Orthorhombic Sr2CaMgCl8 from first principles

This crystal was modelled from SrCaCl4 (Cmmm) by replacing 50% of the Ca by Mg in an ordered pattern.

How was it computed?
The geometry is from HSE06 (VASP, 450 eV cutoff) under symmetry constraints. Single-point runs followed with rSCAN (VASP). Values from r2SCAN (VASP) and the machine-learned potential SevenNet-0 follow a separate relaxation.

Computing times, on virtual CPUs of a shared Intel Xeon server
Method | k-points | One run
HSE06 (VASP) | 2×2×2 | 5.8 min on 2 CPUs
r2SCAN (VASP) | 4×4×4 | 2.8 min on 2 CPUs
rSCAN (VASP) | 4×4×4 | 7.2 min on 2 CPUs
SCAN+rVV10 (VASP) | 4×4×4 | 3.5 min on 2 CPUs
TPSSh (VASP) | 2×2×2 | 1.7 min on 6 CPUs
SevenNet-0 | n/a | under 1 s on 1 CPU
One run is the wall time to compute the 12-atom cell from scratch, at fixed geometry with those k-points, plus any analysis of its bands, orbitals and charges, which differs between methods. Semilocal runs correct the energies, forces and stresses of HSE06 (VASP) for a coarse k-mesh, and a single run's time leaves them out.

The HSE06 k-mesh is coarse, which can put its gap about 0.05 eV off.

What does the calculation predict?
Property | HSE06 | r2SCAN | SevenNet-0 | rSCAN
Band gap (eV) | 6.12 | 5.40 | n/a | 5.33
Formation energy (eV/atom) | −2.408 | −2.576 | −2.356 | n/a
Volume per atom (Å³) | 29.40 | 29.09 | 29.93 | n/a
Harmonic-mean electron mass (m_e) | n/a | 0.589 | n/a | 0.570
Harmonic-mean hole mass (m_e) | n/a | 2.30 | n/a | 2.34

In HSE06 the gap is direct in this ordered cell; the valence edge is mainly Cl p.

What is known of its stability?
At 0 K, PBEsol in the program VASP finds a vibration that is very soft or unstable.

Where are the atoms?
The crystal is orthorhombic (Immm). Its primitive cell in extended XYZ format, in Å:
12
Lattice="4.5818 -4.5889 4.1944 4.5818 4.5889 4.1944 -4.5818 -4.5889 4.1944" pbc="T T T"
Cl 1.999 0 2.097
Cl 1.899 0 6.292
Cl 2.583 -4.589 6.292
Cl 2.683 -4.589 10.486
Cl 4.582 -1.672 8.558
Cl 0 -6.26 8.22
Cl 0 -2.917 4.364
Cl 0 -2.917 8.22
Mg 0 -4.589 6.292
Ca 4.582 0 6.292
Sr 0 0 0.015
Sr 0 0 4.179

Sr has 6 Cl at 2.84 to 2.92 Å; Ca has 6 Cl at 2.68 to 2.82 Å; Mg has 6 Cl at 2.55 to 2.58 Å.